TaCu3 (P63/mmc)

This crystal was modelled from TaRh3 (P63/mmc) by replacing Rh by Cu.

How was it computed?
We optimised the atoms and lattice with plane-wave r2SCAN in our DFT code, keeping the symmetry. We then ran the hybrid HSE06 (our DFT code) on the result. For comparison we relaxed it with the machine-learned potential PET-OMat-S and LAK (VASP).

Computing times, on virtual CPUs of a shared AMD EPYC server
Method | k-points | One run
r2SCAN (our DFT code) | 7×7×8 | 48 s on 1 CPU
M11-L (VASP) | 7×7×8 | not given
LAK (VASP) | 7×7×8 | not given
HSE06 (our DFT code) | 6×6×7 | 45 s on 4 CPUs
PET-OMat-S | n/a | under 1 s on 1 CPU
One run is the wall time to compute the 8-atom cell from scratch, at fixed geometry with those k-points, plus any analysis of its bands, orbitals and charges, which differs between methods.

A machine-learned potential finds that this structure, once disturbed, distorts and gains at least 46 meV per atom. HSE06 tends to make a metal's bands too wide and its moments too large, so a GGA is often nearer to measurement. The density of states is a broadened average over interpolated bands, and can be 20% or more from the value at the Fermi level itself.

Where are the atoms?
data_TaCu3
_symmetry_space_group_name_H-M 'P63/mmc'
_symmetry_Int_Tables_number 194
_cell_length_a 5.406
_cell_length_b 5.406
_cell_length_c 4.16
_cell_angle_alpha 90
_cell_angle_beta 90
_cell_angle_gamma 120
loop_
_atom_site_label
_atom_site_fract_x
_atom_site_fract_y
_atom_site_fract_z
Cu1 0.1598 0.3197 0.25
Ta1 0.6667 0.3333 0.25

What is known of its stability?
At 0 K, PBEsol in our DFT code finds a vibration that is very soft or unstable. In r2SCAN it is unstable against its elements.

What does the calculation predict?
Property | r2SCAN | HSE06 | PET-OMat-S | LAK
Formation energy (eV/atom) | 0.173 | n/a | 0.181 | 0.212
Volume per atom (Å³) | 13.16 | n/a | 13.49 | 13.82
Bulk modulus (GPa) | n/a | n/a | 160 | n/a
Density of states at E_F (states/eV per atom) | 0.77 | 0.61 | n/a | 0.77

It has no band gap in r2SCAN, and the states at the Fermi level are mainly Ta d and Cu d. It has none in HSE06 either.